Relaxed structures: WMoO6

A uniaxial stress strained WMoO6 along [001]. Positive strain is tensile. Indices refer to the conventional cell of the ordered crystal (Pmm2). The atoms and the rest of the lattice relaxed, so that the only stress is the imposed one.

WMoO6 (Pmm2), unstable to distortion according to a learned potential, relaxed in PBEsol (Quantum ESPRESSO):
{"group": "Pmm2", "cell": {"a": 3.766, "b": 7.489, "c": 3.952}, "sites": [["Mo", "1a", 0, 0, 0.0756], ["O", "1a", 0, 0, 0.5104], ["O", "1b", 0, 0.5, 0.4838], ["O", "1c", 0.5, 0, 0.0143], ["O", "1d", 0.5, 0.5, 0.9873], ["O", "2g", 0, 0.249, 0.999], ["W", "1b", 0, 0.5, 0.9306]]}

WMoO6 (Pmm2), -0.75% uniaxial strain along [001], relaxed in PBEsol (Quantum ESPRESSO):
{"group": "Pmm2", "cell": {"a": 3.769, "b": 7.5, "c": 3.923}, "sites": [["Mo", "1a", 0, 0, 0.073], ["O", "1a", 0, 0, 0.5116], ["O", "1b", 0, 0.5, 0.4828], ["O", "1c", 0.5, 0, 0.0137], ["O", "1d", 0.5, 0.5, 0.9875], ["O", "2g", 0, 0.249, 0.9988], ["W", "1b", 0, 0.5, 0.9339]]}

WMoO6 (Pmm2), +0.75% uniaxial strain along [001], relaxed in PBEsol (Quantum ESPRESSO):
{"group": "Pmm2", "cell": {"a": 3.762, "b": 7.479, "c": 3.982}, "sites": [["Mo", "1a", 0, 0, 0.078], ["O", "1a", 0, 0, 0.509], ["O", "1b", 0, 0.5, 0.4852], ["O", "1c", 0.5, 0, 0.0148], ["O", "1d", 0.5, 0.5, 0.9872], ["O", "2g", 0, 0.249, 0.9991], ["W", "1b", 0, 0.5, 0.9277]]}

WMoO6 (Pmm2), +1.5% uniaxial strain along [001], relaxed in PBEsol (Quantum ESPRESSO):
{"group": "Pmm2", "cell": {"a": 3.759, "b": 7.469, "c": 4.012}, "sites": [["Mo", "1a", 0, 0, 0.0802], ["O", "1a", 0, 0, 0.5075], ["O", "1b", 0, 0.5, 0.4866], ["O", "1c", 0.5, 0, 0.0152], ["O", "1d", 0.5, 0.5, 0.9871], ["O", "2g", 0, 0.249, 0.9991], ["W", "1b", 0, 0.5, 0.925]]}

WMoO6 (Pmm2), +1.5% uniaxial strain along [001], other dimensions held, relaxed in PBEsol (Quantum ESPRESSO):
{"group": "Pmm2", "cell": {"a": 3.766, "b": 7.489, "c": 4.012}, "sites": [["Mo", "1a", 0, 0, 0.0785], ["O", "1a", 0, 0, 0.5059], ["O", "1b", 0, 0.5, 0.4882], ["O", "1c", 0.5, 0, 0.0141], ["O", "1d", 0.5, 0.5, 0.9879], ["O", "2g", 0, 0.2491, 0.9992], ["W", "1b", 0, 0.5, 0.9268]]}
